Magnetic moments of RbCoAs3O9 (P1)

The starting structure is that of KCdP3O9 (P-6c2), with Cd replaced by Co, K replaced by Rb, and P replaced by As.

Method
VASP relaxed the atoms and the lattice in PBE+U, with PBE PAW potentials (O, Co, As, Rb_sv), a 520 eV cutoff, Gaussian smearing of 0.05 eV, U = 3.32 eV on Co d and 4×4×2 k-points along the computed cell's own vectors. r2SCAN was run once at that geometry, with no U, from the same starting spins. The spins are collinear and spin–orbit coupling is left out, so no moment has an orbital part. An atom's moment is the part within a sphere round it, so the atoms' moments needn't add up to the cell's. In a test, such moments on V to Ni lay typically 0.2 to 0.4 μB from measured ordered moments. In a test, a search of spin orders like the one below ended with antiparallel spins for three in four known antiferromagnets, and with parallel ones for seven in eight ferromagnets.

Computing times, on virtual CPUs of a shared Intel Xeon server
Method | k-points | Work | Runs | Total CPU time
PBE+U (VASP) | 4×4×2 | 1 cell of 28 atoms, relaxed | 21 | 28 h
r2SCAN (VASP) | 4×4×2 | 1 cell of 28 atoms, fixed geometry | 1 | 4 h
A total includes any relaxation, mostly from another method's geometry, and further runs for band edges, spin states, other properties or references, whose cells and meshes can differ.

The relaxed crystal lies within 0.1 Å of the higher symmetry Cc. In a test of crystals so near a higher symmetry, about one in twenty had stopped over 1 meV per atom short of its minimum. The PBE+U formation energy is against the pure elements, each relaxed by the same method but with no U on Co. It includes the fitted corrections of Wang et al. (2021) that the Materials Project uses: −0.687 eV for each O and −1.638 eV for each Co. In a test on known compounds, such values lay typically 0.05 eV per atom from measured enthalpies, and over 0.18 in one case of ten. It doesn't show whether the crystal is stable against other compounds.

Results
Property | Method and value
Net spin moment of the 28-atom cell | PBE+U gives 6.00 μB, r2SCAN gives 6.00 μB
Formation energy | PBE+U gives −1.711 eV/atom
Volume | PBE+U gives 16.15 Å³ per atom

In PBE+U the state given has parallel spins, and a gap at the computed k-points. Its spins started with sizes of 4 μB on Co. The crystal was first relaxed from a start with parallel spins, and one other pattern of signs was then tried at that geometry. The first state was taken further. The other had antiparallel spins that cancel, and lay 50 meV per atom of Co above it. An order that wasn't tried may lie lower. While the symmetry was kept, the lowest of these states had partly filled d levels and no gap. So it was relaxed again with no symmetry, which lets the d orbitals fill otherwise. That lowered it by 59 meV per atom, and gave the structure and values here. The orders weren't compared again. Any distortions of under 0.02 Å were then averaged out. The crystal started in the space group P-6c2 and ended in P1. That change may belong to this one state at 0 K, and need not be seen in a sample.

Structure
The crystal is triclinic (P1). Its 28-atom cell in JSON:
{"lattice_angstrom": [[7.0779, 0.0344, 0.0467], [-3.5092, 6.1422, -0.0486], [0.068, -0.0425, 10.373]], "species": ["O", "O", "O", "O", "O", "O", "O", "O", "O", "O", "O", "O", "O", "O", "O", "O", "O", "O", "Co", "Co", "As", "As", "As", "As", "As", "As", "Rb", "Rb"], "fractional": [[0.9324, 0.5767, 0.0995], [0.4403, 0.3046, 0.1448], [0.8938, 0.5826, 0.3779], [0.9375, 0.3502, 0.5897], [0.6462, 0.0592, 0.088], [0.4187, 0.3717, 0.4175], [0.4227, 0.0642, 0.5974], [0.8837, 0.3171, 0.8665], [0.6842, 0.119, 0.3643], [0.4181, 0.1089, 0.8753], [0.6944, 0.5583, 0.6452], [0.6277, 0.5809, 0.9179], [0.1439, 0.4083, 0.2449], [0.5941, 0.7341, 0.2468], [0.1399, 0.7327, 0.7591], [0.267, 0.8598, 0.2593], [0.5912, 0.8556, 0.7457], [0.2655, 0.4053, 0.746], [0.6669, 0.3349, 0.9996], [0.6643, 0.3323, 0.4996], [0.4146, 0.45, 0.2659], [0.5524, 0.9661, 0.2365], [0.4091, 0.9632, 0.7447], [0.0361, 0.5905, 0.2459], [0.5493, 0.5845, 0.7662], [0.0333, 0.4467, 0.7374], [0.0092, 0.0079, 0.9997], [0.9915, 0.9909, 0.4998]]}

Spin moments in μB, in the same order of atoms:
PBE+U: 0.02 0.02 0.02 0.02 0.03 0.03 0.02 0.02 0.02 0.02 0.02 0.03 0.01 0.01 0.01 0.01 0.01 0.01 2.75 2.75 0.01 0.01 0.01 0.01 0.01 0.01 0.00 0.00
r2SCAN: 0.03 0.02 0.02 0.03 0.03 0.04 0.03 0.03 0.03 0.02 0.02 0.04 0.01 0.01 0.01 0.01 0.01 0.01 2.72 2.72 0.01 0.01 0.01 0.01 0.01 0.01 0.00 0.00